Crystal record: AuAgGa2 (Fm-3m)

This crystal was derived from AuCuZn2 (Fm-3m) by replacing Cu by Sc, then replacing Zn by Ga, then replacing Sc by Ag.

How was it computed?
PBE: plane-wave DFT (VASP), gave the structure
MACE-MPA-0: machine-learned potential, relaxed for itself

Computing times, on virtual CPUs of a shared server
Method | k-points | One run
PBE (VASP) | 9×9×9 | not given
MS2 (GPAW) | 9×9×9 | 2.6 min on 2 CPUs
MACE-MPA-0 | n/a | under 1 s on 1 CPU
One run is the wall time to compute the 4-atom cell from scratch, at fixed geometry with those k-points, plus any analysis of its bands, orbitals and charges, which differs between methods.

A machine-learned potential finds that this structure, once disturbed, distorts and gains at least 75 meV per atom. The density of states is a broadened average over interpolated bands, and can be 20% or more from the value at the Fermi level itself. The Fermi velocity is from interpolated bands, which at times puts it 10 to 20% too low.

Where are the atoms?
data_AuAgGa2
_symmetry_space_group_name_H-M 'Fm-3m'
_symmetry_Int_Tables_number 225
_cell_length_a 6.621
_cell_length_b 6.621
_cell_length_c 6.621
_cell_angle_alpha 90
_cell_angle_beta 90
_cell_angle_gamma 90
loop_
_atom_site_label
_atom_site_fract_x
_atom_site_fract_y
_atom_site_fract_z
Ag1 0 0 0.5
Ga1 0.25 0.25 0.25
Au1 0 0 0

What does the calculation predict?
Property | PBE | MACE-MPA-0
Formation energy (eV/atom) | −0.028 | −0.037
Volume per atom (Å³) | 18.14 | 18.17
Density of states at E_F (states/eV per atom) | 0.35 | n/a
Highest phonon at Γ (cm⁻¹) | 106 | 113
Mean Fermi velocity (10⁵ m/s) | 11.7 | n/a

It has no band gap in PBE.

What is known of its stability?
At 0 K, PBE finds no imaginary vibration at the zone centre, though MACE-MPA-0 finds almost no stiffness against one strain.